Orthorhombic TmCr6Sn6 from first principles

The starting structure is that of YNb6Sn6 (P6/mmm), with Y replaced by Tm, and Nb replaced by Cr.

VASP relaxed the atoms and the lattice in PBE, with PBE PAW potentials (Cr_pv, Sn_d, Tm_3), a 520 eV cutoff, Gaussian smearing of 0.1 eV and 6×6×3 k-points along the computed cell's own vectors. The spins are collinear and spin–orbit coupling is left out, so no moment has an orbital part. An atom's moment is the part within a sphere round it, so the atoms' moments needn't add up to the cell's. In a test, such moments on V to Ni lay typically 0.2 to 0.4 μB from measured ordered moments. In a test, a search of spin orders like the one below ended with antiparallel spins for three in four known antiferromagnets, and with parallel ones for seven in eight ferromagnets.

Computing times, on virtual CPUs of a shared Intel Xeon server
Method | k-points | Work | Runs | Total CPU time
PBE (VASP) | 6×6×3 | 1 cell of 13 atoms, relaxed | 12 | 12 h
A total includes any relaxation, mostly from another method's geometry, and further runs for band edges, spin states, other properties or references, whose cells and meshes can differ.

The 4f electrons of Tm are frozen in the core, as in Tm³⁺, so no computed moment includes theirs. By Hund's rules the free ion has 7 μB, from spin and orbit together, and a crystal's field can lower that. The PBE formation energy is against the pure elements, each relaxed by the same method, and has no fitted corrections. In a test on known compounds, such values lay typically 0.05 eV per atom from measured enthalpies, and over 0.18 in one case of ten.

The crystal is orthorhombic (Cmmm). Its 13-atom cell in fractional coordinates:
a, b, c = 5.483, 5.673, 9.119 Å; α, β, γ = 90°, 90°, 121.15°
Cr 0.5 0 0.2527
Cr 0.5 0.5 0.2527
Cr 0 0.5 0.2524
Cr 0 0.5 0.7476
Cr 0.5 0.5 0.7473
Cr 0.5 0 0.7473
Sn 0 0 0.1655
Sn 0 0 0.8345
Sn 0.6631 0.3315 0
Sn 0.3369 0.6685 0
Sn 0.6611 0.3305 0.5
Sn 0.3389 0.6695 0.5
Tm 0 0 0.5

Spin moments in μB, without the 4f electrons of Tm, in the same order of atoms:
PBE: 2.46 2.46 −2.39 2.38 −2.46 −2.46 −0.04 0.04 0.00 0.00 0.00 0.00 0.00

Net spin moment of the 13-atom cell, without the 4f electrons of Tm: PBE gives 0.01 μB
Formation energy: PBE gives 0.061 eV/atom
Volume: PBE gives 18.67 Å³ per atom

In PBE the state given has antiparallel spins that cancel, and no gap or one of under 0.1 eV. Its spins started with sizes of 3 μB on Cr. The crystal was first relaxed from a start with parallel spins, and two other patterns of signs were then tried at that geometry. The lower lay 5 meV per atom of Cr below the first state, so it was relaxed in its turn and is the one given. The first had no atom with a moment of 0.1 μB or more, with a net moment of 0.03 μB for this cell. So small a difference leaves the true order open. The relaxation kept the symmetry of the atoms and their starting spins. Any distortions of under 0.02 Å were then averaged out. The crystal started in the space group P6/mmm and ended in Cmmm. That change may belong to this one state at 0 K, and need not be seen in a sample.

As the formation energy is positive, the crystal is unstable against its elements in this method.